Zr4TiCN4 (Immm)

The starting structure is that of ZrN (Fm-3m), with 1/5 of the N replaced by C and 1/5 of the Zr replaced by Ti in one ordered arrangement.

Method
Structure relaxed by r2SCAN in the program VASP. Relaxed separately: the machine-learned potential PET-OMAD-S.

Computing times, on virtual CPUs of a shared AMD EPYC server
Method | k-points | One run
r2SCAN (VASP) | 10×10×10 | 4 min on 8 CPUs
TPSS (VASP) | 10×10×10 | 8.1 min on 4 CPUs
PET-OMAD-S | n/a | under 1 s on 1 CPU
One run is the wall time to compute the 10-atom cell from scratch, at fixed geometry with those k-points, plus any analysis of its bands, orbitals and charges, which differs between methods.

The formation energy's elemental references include diamond-cubic C. The density of states is a broadened average over interpolated bands, and can be 20% or more from the value at the Fermi level itself.

Structure
{"space_group": "Immm (No. 71)", "abc_angstrom": [3.229, 4.537, 16.111], "angles": [90, 90, 90], "sites": [["C", "2c", 0, 0, 0.5], ["N", "4i", 0, 0, 0.2985], ["N", "4i", 0, 0, 0.0965], ["Ti", "2b", 0.5, 0, 0], ["Zr", "4j", 0, 0.5, 0.0975], ["Zr", "4j", 0.5, 0, 0.1979]]}

Properties
Property | r2SCAN | PET-OMAD-S
Formation energy (eV/atom) | −1.789 | −1.755
Bulk modulus (GPa) | n/a | 239
Density of states within 0.4 eV of E_F (states/eV per atom) | 0.33 | n/a

Stability
At 0 K, PET-OMAD-S finds no imaginary vibration in a supercell of 80 atoms.